Relaxed structures: MgHfRh4Zn2

One point defect at a time was put into MgHfRh4Zn2: Mg vacancy; Hf-on-Rh antisite; Hf vacancy. The perfect cell has 32 atoms. Its lattice was held, and the atoms relaxed.

MgHfRh4Zn2 (P4/mmm), relaxed in PBEsol (VASP):
{"group": "P4/mmm", "cell": {"a": 4.32, "c": 6.13}, "sites": [["Hf", "1d", 0.5, 0.5, 0.5], ["Mg", "1a", 0, 0, 0], ["Rh", "4i", 0, 0.5, 0.2468], ["Zn", "1b", 0, 0, 0.5], ["Zn", "1c", 0.5, 0.5, 0]]}

MgHfRh4Zn2 (P4/mmm), relaxed in vdW-DF3-opt1 (Quantum ESPRESSO):
{"group": "P4/mmm", "cell": {"a": 4.327, "c": 6.144}, "sites": [["Hf", "1d", 0.5, 0.5, 0.5], ["Mg", "1a", 0, 0, 0], ["Rh", "4i", 0, 0.5, 0.2463], ["Zn", "1b", 0, 0, 0.5], ["Zn", "1c", 0.5, 0.5, 0]]}

A neutral Mg vacancy in MgHfRh4Zn2 (P4/mmm), 32-atom cell, relaxed in PBEsol (VASP):
{"group": "I4/mmm", "cell": {"a": 8.64, "c": 12.259}, "sites": [["Hf", "8f", 0.25, 0.25, 0.25], ["Mg", "2b", 0, 0, 0.5], ["Mg", "4c", 0, 0.5, 0], ["Rh", "16n", 0, 0.2416, 0.1192], ["Rh", "16n", 0, 0.2496, 0.3765], ["Zn", "4d", 0, 0.5, 0.25], ["Zn", "4e", 0, 0, 0.2497], ["Zn", "8h", 0.2494, 0.2494, 0.5]]}

A neutral Mg vacancy in MgHfRh4Zn2 (P4/mmm), 32-atom cell, relaxed in vdW-DF3-opt1 (Quantum ESPRESSO):
{"group": "I4/mmm", "cell": {"a": 8.654, "c": 12.287}, "sites": [["Hf", "8f", 0.25, 0.25, 0.25], ["Mg", "2b", 0, 0, 0.5], ["Mg", "4c", 0, 0.5, 0], ["Rh", "16n", 0, 0.242, 0.1192], ["Rh", "16n", 0, 0.2497, 0.3768], ["Zn", "4d", 0, 0.5, 0.25], ["Zn", "4e", 0, 0, 0.2494], ["Zn", "8h", 0.2497, 0.2497, 0.5]]}

A neutral Hf-on-Rh antisite in MgHfRh4Zn2 (P4/mmm), 32-atom cell, relaxed in PBEsol (VASP):
32
Lattice="0 8.6403 0 -8.6403 0 0 4.3202 4.3202 6.1296" pbc="T T T"
Mg -4.32 4.322 0.023
Zn -6.468 6.48 0.029
Zn -2.173 6.48 0.029
Mg -4.32 8.638 0.023
Hf 0 2.16 1.331
Rh -4.32 2.16 1.535
Rh -6.558 4.233 1.515
Rh -2.082 4.233 1.515
Rh -4.32 6.48 1.5
Rh -6.558 8.728 1.515
Rh -2.082 8.728 1.515
Rh 0 6.48 1.56
Zn -4.32 4.365 3.044
Zn -4.32 8.596 3.044
Zn 0 4.352 3.128
Hf -6.454 6.48 3.054
Hf -2.186 6.48 3.054
Zn 0 8.609 3.128
Hf -6.398 10.8 3.16
Hf -2.242 10.8 3.16
Rh -2.159 4.342 4.628
Rh 2.159 4.342 4.628
Rh 0 6.48 4.575
Rh -2.159 8.618 4.628
Rh 2.159 8.618 4.628
Rh -4.32 10.8 4.568
Rh 0 10.8 4.577
Rh -4.32 6.48 4.778
Mg -4.32 8.831 6.034
Mg -4.32 12.77 6.034
Zn -2.01 6.48 6.066
Zn 2.01 6.48 6.066

A neutral Hf-on-Rh antisite in MgHfRh4Zn2 (P4/mmm), 32-atom cell, relaxed in vdW-DF3-opt1 (Quantum ESPRESSO):
32
Lattice="0 8.6543 0 -8.6543 0 0 4.3271 4.3271 6.1436" pbc="T T T"
Mg -4.327 4.33 0.025
Zn -6.477 6.491 0.031
Zn -2.178 6.491 0.031
Mg -4.327 8.651 0.025
Hf 0 2.164 1.332
Rh -4.327 2.164 1.535
Rh -6.574 4.236 1.516
Rh -2.08 4.236 1.516
Rh -4.327 6.491 1.501
Rh -6.574 8.745 1.516
Rh -2.08 8.745 1.516
Rh 0 6.491 1.56
Zn -4.327 4.374 3.05
Zn -4.327 8.608 3.05
Zn 0 4.359 3.136
Hf -6.465 6.491 3.059
Hf -2.189 6.491 3.059
Zn 0 8.623 3.136
Hf -6.407 10.818 3.17
Hf -2.247 10.818 3.17
Rh -2.162 4.35 4.642
Rh 2.162 4.35 4.642
Rh 0 6.491 4.587
Rh -2.162 8.632 4.642
Rh 2.162 8.632 4.642
Rh -4.327 10.818 4.583
Rh 0 10.818 4.588
Rh -4.327 6.491 4.794
Mg -4.327 8.846 6.045
Mg -4.327 12.79 6.045
Zn -2.012 6.491 6.079
Zn 2.012 6.491 6.079

A neutral Hf vacancy in MgHfRh4Zn2 (P4/mmm), 32-atom cell, relaxed in PBEsol (VASP):
{"group": "I4/mmm", "cell": {"a": 8.64, "c": 12.259}, "sites": [["Hf", "2a", 0, 0, 0], ["Hf", "4c", 0, 0.5, 0], ["Mg", "8f", 0.25, 0.25, 0.25], ["Rh", "16n", 0, 0.2411, 0.3793], ["Rh", "16n", 0, 0.2489, 0.1261], ["Zn", "4d", 0, 0.5, 0.25], ["Zn", "4e", 0, 0, 0.2516], ["Zn", "8h", 0.2488, 0.2488, 0.5]]}

A neutral Hf vacancy in MgHfRh4Zn2 (P4/mmm), 32-atom cell, relaxed in vdW-DF3-opt1 (Quantum ESPRESSO):
{"group": "I4/mmm", "cell": {"a": 8.654, "c": 12.287}, "sites": [["Hf", "2a", 0, 0, 0], ["Hf", "4c", 0, 0.5, 0], ["Mg", "8f", 0.25, 0.25, 0.25], ["Rh", "16n", 0, 0.2415, 0.3789], ["Rh", "16n", 0, 0.2489, 0.1265], ["Zn", "4d", 0, 0.5, 0.25], ["Zn", "4e", 0, 0, 0.2519], ["Zn", "8h", 0.2484, 0.2484, 0.5]]}
